Relaxed structures: Ni3Pb2Se2

Biaxial strain was applied to Ni3Pb2Se2 in the (10-10) plane. Positive strain is tensile. The atoms and the rest of the lattice relaxed, so that the only stress is the imposed one.

Ni3Pb2Se2 (R-3m), -1.5% biaxial strain in the (10-10) plane, relaxed in PBEsol (VASP):
{"group": "C2/m", "cell": {"a": 9.828, "b": 5.489, "c": 5.71, "beta": 125.1}, "sites": [["Ni", "2c", 0, 0, 0.5], ["Ni", "4f", 0.25, 0.25, 0.5], ["Pb", "2a", 0, 0, 0], ["Pb", "2d", 0, 0.5, 0.5], ["Se", "4i", 0.2207, 0.5, 0.1557]]}

Ni3Pb2Se2 (R-3m), -0.75% biaxial strain in the (10-10) plane, relaxed in PBEsol (VASP):
{"group": "C2/m", "cell": {"a": 9.738, "b": 5.531, "c": 5.72, "beta": 124.62}, "sites": [["Ni", "2c", 0, 0, 0.5], ["Ni", "4f", 0.25, 0.25, 0.5], ["Pb", "2a", 0, 0, 0], ["Pb", "2d", 0, 0.5, 0.5], ["Se", "4i", 0.22, 0.5, 0.157]]}

Ni3Pb2Se2 (R-3m), +0.75% biaxial strain in the (10-10) plane, relaxed in PBEsol (VASP):
{"group": "C2/m", "cell": {"a": 9.572, "b": 5.615, "c": 5.743, "beta": 123.69}, "sites": [["Ni", "2c", 0, 0, 0.5], ["Ni", "4f", 0.25, 0.25, 0.5], ["Pb", "2a", 0, 0, 0], ["Pb", "2d", 0, 0.5, 0.5], ["Se", "4i", 0.219, 0.5, 0.16]]}

Ni3Pb2Se2 (R-3m), +1.5% biaxial strain in the (10-10) plane, relaxed in PBEsol (VASP):
{"group": "C2/m", "cell": {"a": 9.496, "b": 5.656, "c": 5.756, "beta": 123.24}, "sites": [["Ni", "2c", 0, 0, 0.5], ["Ni", "4f", 0.25, 0.25, 0.5], ["Pb", "2a", 0, 0, 0], ["Pb", "2d", 0, 0.5, 0.5], ["Se", "4i", 0.2187, 0.5, 0.1617]]}

Ni3Pb2Se2 (R-3m), +1.5% biaxial strain in the (10-10) plane, other dimensions held, relaxed in PBEsol (VASP):
{"group": "C2/m", "cell": {"a": 9.652, "b": 5.656, "c": 5.79, "beta": 123.76}, "sites": [["Ni", "2c", 0, 0, 0.5], ["Ni", "4f", 0.25, 0.25, 0.5], ["Pb", "2a", 0, 0, 0], ["Pb", "2d", 0, 0.5, 0.5], ["Se", "4i", 0.2205, 0.5, 0.1644]]}
